Relaxed structures: CdZnSeTe

In CdZnSeTe, one Zn atom in 7 was replaced by Ag, In or Sb. All runs used one cell of 28 atoms, in which the atoms and the lattice relaxed.

Ag substituting for Zn in CdZnSeTe (R3m), 1 in 7, relaxed in r2SCAN (VASP):
{"group": "R3", "cell": {"a": 11.459, "c": 21.331}, "sites": [["Ag", "3a", 0, 0, 0.3908], ["Cd", "3a", 0, 0, 0.8971], ["Cd", "9b", 0.0484, 0.2407, 0.564], ["Cd", "9b", 0.1431, 0.7133, 0.896], ["Se", "3a", 0, 0, 0.2677], ["Se", "9b", 0.0496, 0.2382, 0.9404], ["Se", "9b", 0.1435, 0.7145, 0.2727], ["Te", "3a", 0, 0, 0.7636], ["Te", "9b", 0.0491, 0.2466, 0.432], ["Te", "9b", 0.1398, 0.712, 0.7627], ["Zn", "9b", 0.0449, 0.2367, 0.0551], ["Zn", "9b", 0.1442, 0.7152, 0.3874]]}

In substituting for Zn in CdZnSeTe (R3m), 1 in 7, relaxed in r2SCAN (VASP):
{"group": "R3", "cell": {"a": 11.544, "c": 21.46}, "sites": [["Cd", "3a", 0, 0, 0.9606], ["Cd", "9b", 0.0494, 0.8056, 0.6295], ["Cd", "9b", 0.1414, 0.426, 0.957], ["In", "3a", 0, 0, 0.4701], ["Se", "3a", 0, 0, 0.5954], ["Se", "9b", 0.0484, 0.8099, 0.2511], ["Se", "9b", 0.1451, 0.4292, 0.5829], ["Te", "3a", 0, 0, 0.0937], ["Te", "9b", 0.0463, 0.8077, 0.7614], ["Te", "9b", 0.1293, 0.4105, 0.0895], ["Zn", "9b", 0.0432, 0.8096, 0.1367], ["Zn", "9b", 0.1451, 0.4327, 0.4686]]}

In substituting for Zn in CdZnSeTe (R3m), 1 in 7, relaxed in PBEsol (VASP):
{"group": "R3", "cell": {"a": 11.45, "c": 21.308}, "sites": [["Cd", "3a", 0, 0, 0.9609], ["Cd", "9b", 0.0496, 0.8059, 0.6294], ["Cd", "9b", 0.1418, 0.4265, 0.9573], ["In", "3a", 0, 0, 0.4694], ["Se", "3a", 0, 0, 0.5944], ["Se", "9b", 0.0483, 0.8097, 0.2513], ["Se", "9b", 0.1448, 0.4294, 0.5833], ["Te", "3a", 0, 0, 0.0936], ["Te", "9b", 0.0469, 0.8083, 0.7609], ["Te", "9b", 0.1295, 0.4107, 0.0895], ["Zn", "9b", 0.0427, 0.8092, 0.1367], ["Zn", "9b", 0.1457, 0.4327, 0.4688]]}

Sb substituting for Zn in CdZnSeTe (R3m), 1 in 7, spin-polarized, relaxed in r2SCAN (VASP):
{"group": "R3", "cell": {"a": 11.545, "c": 21.577}, "sites": [["Cd", "3a", 0, 0, 0.8986], ["Cd", "9b", 0.0495, 0.2411, 0.5689], ["Cd", "9b", 0.1321, 0.7173, 0.8929], ["Sb", "3a", 0, 0, 0.3697], ["Se", "3a", 0, 0, 0.2433], ["Se", "9b", 0.0495, 0.2376, 0.943], ["Se", "9b", 0.1442, 0.7161, 0.2748], ["Te", "3a", 0, 0, 0.7654], ["Te", "9b", 0.0515, 0.2556, 0.437], ["Te", "9b", 0.1381, 0.7122, 0.7617], ["Zn", "9b", 0.045, 0.2351, 0.0573], ["Zn", "9b", 0.1456, 0.7136, 0.3888]]}

Sb substituting for Zn in CdZnSeTe (R3m), 1 in 7, spin-polarized, relaxed in PBEsol (VASP):
{"group": "R3", "cell": {"a": 11.459, "c": 21.396}, "sites": [["Cd", "3a", 0, 0, 0.9589], ["Cd", "9b", 0.0509, 0.799, 0.6302], ["Cd", "9b", 0.1416, 0.4254, 0.9554], ["Sb", "3a", 0, 0, 0.4869], ["Se", "3a", 0, 0, 0.6146], ["Se", "9b", 0.0493, 0.8111, 0.2494], ["Se", "9b", 0.1454, 0.4297, 0.5809], ["Te", "3a", 0, 0, 0.0917], ["Te", "9b", 0.0456, 0.8048, 0.7615], ["Te", "9b", 0.1292, 0.411, 0.0871], ["Zn", "9b", 0.0465, 0.8119, 0.1352], ["Zn", "9b", 0.1436, 0.4322, 0.4663]]}
